Relaxed structures: K2SbNbO6

In K2SbNbO6 at 10 GPa, every Sb atom was replaced by V or Bi. Each began in the structure of K2SbNbO6, and the atoms and the lattice relaxed at 10 GPa within its symmetry.

K2VNbO6 (P4/mmm), at 10 GPa, relaxed in PBEsol (VASP):
{"group": "P4/mmm", "cell": {"a": 3.844, "c": 7.626}, "sites": [["K", "2g", 0, 0, 0.2604], ["Nb", "1c", 0.5, 0.5, 0], ["O", "2e", 0, 0.5, 0.5], ["O", "2f", 0, 0.5, 0], ["O", "2h", 0.5, 0.5, 0.2592], ["V", "1d", 0.5, 0.5, 0.5]]}

K2BiNbO6 (P4/mmm), at 10 GPa, relaxed in PBEsol (VASP):
{"group": "P4/mmm", "cell": {"a": 4.005, "c": 7.994}, "sites": [["Bi", "1d", 0.5, 0.5, 0.5], ["K", "2g", 0, 0, 0.2441], ["Nb", "1c", 0.5, 0.5, 0], ["O", "2e", 0, 0.5, 0.5], ["O", "2f", 0, 0.5, 0], ["O", "2h", 0.5, 0.5, 0.2408]]}
